Relaxed structures: PdNiGeSi

In PdNiGeSi, one Ge atom in 8 was replaced by Al or Ga. All runs used one cell of 32 atoms, in which the atoms and the lattice relaxed.

PdNiGeSi (Pmn21), relaxed in PBEsol:
{"group": "Pmn2_1", "cell": {"a": 3.414, "b": 5.486, "c": 5.934}, "sites": [["Ge", "2a", 0, 0.9232, 0.4156], ["Ni", "2a", 0, 0.2649, 0.6907], ["Pd", "2a", 0, 0.7484, 0.8134], ["Si", "2a", 0, 0.4382, 0.0803]]}

Al substituting for Ge in PdNiGeSi (Pmn21), 1 in 8, relaxed in PBEsol:
32
Lattice="0 5.4686 5.9286 0 -5.4807 5.9397 6.8275 -5.4746 0.0056" pbc="T T T"
Si 3.402 -3.09 0.453
Ni 1.707 -1.438 1.139
Pd 5.115 -4.097 1.856
Ge 6.824 -5.892 2.489
Si 5.103 -2.382 3.434
Si 1.707 -2.412 3.454
Ni 3.435 -4.036 4.106
Ni 6.77 -4.007 4.086
Pd 3.422 -6.842 4.833
Pd 0.031 -1.383 4.841
Pd 3.383 -1.383 4.841
Pd 6.82 -1.367 4.827
Ge 1.707 -5.055 5.432
Ge 5.142 -5.072 5.448
Al 1.707 0.44 5.409
Ge 5.099 0.403 5.443
Si 0.006 -3.083 6.423
Si 3.408 -3.083 6.423
Si 0.012 2.378 6.382
Ni 5.116 -6.932 7.072
Ni 1.707 -1.49 7.091
Ni 5.125 -1.458 7.066
Pd 1.707 -4.12 7.81
Pd 5.126 -4.103 7.79
Pd 1.707 1.367 7.78
Ge 3.418 -5.898 8.424
Ge 0.01 -0.433 8.39
Ge 3.404 -0.433 8.39
Si 1.707 -2.446 9.421
Si 5.139 -2.388 9.368
Ni 3.471 -4.013 10.021
Ni 6.806 -4.042 10.04

Ga substituting for Ge in PdNiGeSi (Pmn21), 1 in 8, relaxed in PBEsol:
32
Lattice="0 5.474 5.938 0 -5.483 5.9464 6.8169 -5.4785 0.0042" pbc="T T T"
Si 3.393 -3.087 0.458
Ni 1.704 -1.439 1.139
Pd 5.102 -4.099 1.857
Ge 6.812 -5.895 2.49
Si 5.105 -2.393 3.44
Si 1.704 -2.408 3.464
Ni 3.424 -4.04 4.112
Ni 6.779 -4.008 4.089
Pd 3.414 -6.849 4.837
Pd 0.009 -1.39 4.839
Pd 3.399 -1.39 4.839
Pd 6.812 -1.37 4.833
Ge 1.704 -5.059 5.443
Ga 1.704 0.418 5.431
Ge 5.092 0.411 5.446
Ge 5.133 -5.067 5.45
Si 0.002 -3.083 6.428
Si 3.407 -3.083 6.428
Si 0.016 2.387 6.396
Ni 5.11 -6.933 7.081
Ni 1.704 -1.49 7.101
Ni 5.115 -1.454 7.077
Pd 1.704 -4.119 7.814
Pd 5.123 -4.104 7.799
Pd 1.704 1.383 7.808
Ge 3.414 -5.899 8.432
Ge 0.011 -0.428 8.405
Ge 3.398 -0.428 8.405
Si 1.704 -2.43 9.412
Si 5.121 -2.397 9.382
Ni 3.446 -4.012 10.031
Ni 6.801 -4.044 10.054
